Relaxed structures: CsRb3H4

One point defect at a time was put into CsRb3H4: H vacancy (next to 2 Cs and 4 Rb); Rb vacancy; Cs interstitial. The perfect cell has 32 atoms. Its lattice was held, and the atoms relaxed.

CsRb3H4 (Pm-3m), relaxed in PBEsol (GPAW):
{"group": "Pm-3m", "cell": {"a": 6.013}, "sites": [["Cs", "1b", 0.5, 0.5, 0.5], ["H", "1a", 0, 0, 0], ["H", "3c", 0, 0.5, 0.5], ["Rb", "3d", 0, 0, 0.5]]}

A neutral Cs interstitial in CsRb3H4 (Pm-3m), 32-atom cell, relaxed in PBEsol (GPAW):
33
Lattice="6.013 6.013 -6.013 6.013 -6.013 -6.013 -6.013 -6.013 -6.013" pbc="T T T"
H 6.14 -3.083 -14.956
Cs 3.407 -5.587 -12.452
H 3.112 -2.76 -12.137
Rb 0.099 -2.927 -12.026
Rb 6.16 -2.896 -12.045
Rb 1.364 -7.46 -10.58
H 9.125 0.111 -9.266
Cs 2.964 -3.022 -9.175
H 5.986 -3.046 -9.178
Rb 0.147 0.019 -9.131
Rb 6.112 0 -9.099
H 3.053 -6.092 -9.04
Cs 8.977 -2.851 -9.004
H -0.027 -2.848 -8.98
H 3.103 -0.093 -9.041
Cs 3.39 2.71 -8.723
Rb -0.362 -5.512 -8.62
Rb 5.651 -3.406 -6.514
H 5.989 0.143 -6.157
Rb 2.981 -6.064 -6.07
H 2.974 -3.018 -6.136
H 0.232 0.081 -6.094
Rb -3.032 -5.956 -5.962
H 0 -5.899 -5.955
Rb 3.068 0.001 -6.014
H -2.96 -2.986 -5.934
Rb 0.081 -2.872 -5.948
H 3.103 3.028 -5.92
Cs 3.116 -2.884 -3.129
Rb 0.081 -0.065 -3.141
H 0.182 -3.002 -3.011
H 2.974 0.123 -2.995
H 0 -0.058 -0.114
